Crystal record: SnPbCSi (Pm)

This crystal was derived from Sn2GeSi (P-4m2; itself made from Si by substitution) by replacing Ge by C, then making a 2 + 2 superlattice of Sn and Pb (100) planes ({110} on the underlying cubic axes).

Structure relaxed by r2SCAN in the program VASP. Relaxed separately: PBEsol (VASP) and the machine-learned potential PET-OMAD-S.

Computing times, on virtual CPUs of a shared Intel Xeon server
Method | k-points | One run
r2SCAN (VASP) | 10×7×5 | 3.8 min on 6 CPUs
PBEsol (VASP) | 10×7×5 | 3.7 min on 2 CPUs
r2SCAN+D3(BJ) (VASP) | 10×7×5 | 9.9 min on 1 CPU
PET-OMAD-S | n/a | under 1 s on 1 CPU
One run is the wall time to compute the 8-atom cell from scratch, at fixed geometry with those k-points, plus any analysis of its bands, orbitals and charges, which differs between methods.

The formation energy's elemental references include diamond-cubic C. The density of states is a broadened average over interpolated bands, and can be 20% or more from the value at the Fermi level itself.

{"space_group": "Pm (No. 6)", "abc_angstrom": [5.724, 3.972, 7.983], "angles": [90, 90.02, 90], "sites": [["Si", "1b", 0.5128, 0.5, 0.2566], ["Si", "1b", 0.4895, 0.5, 0.7426], ["C", "1a", 0.0084, 0, 0.9901], ["C", "1a", 0.9914, 0, 0.5111], ["Pb", "1b", 0.7815, 0.5, 0.9943], ["Sn", "1b", 0.7882, 0.5, 0.5057], ["Pb", "1a", 0.2156, 0, 0.2517], ["Sn", "1a", 0.2127, 0, 0.7479]]}

Formation energy (eV/atom): r2SCAN gives 0.849, PBEsol gives 0.884, PET-OMAD-S gives 0.869
Volume per atom (Å³): r2SCAN gives 22.69, PBEsol gives 22.38, PET-OMAD-S gives 22.23
Bulk modulus (GPa): PET-OMAD-S gives 71
Density of states within 0.4 eV of E_F (states/eV per atom): r2SCAN gives 0.16, PBEsol gives 0.22

It has no band gap in r2SCAN.

At 0 K, PET-OMAD-S finds no imaginary vibration in a supercell of 32 atoms. In r2SCAN it is unstable against its elements.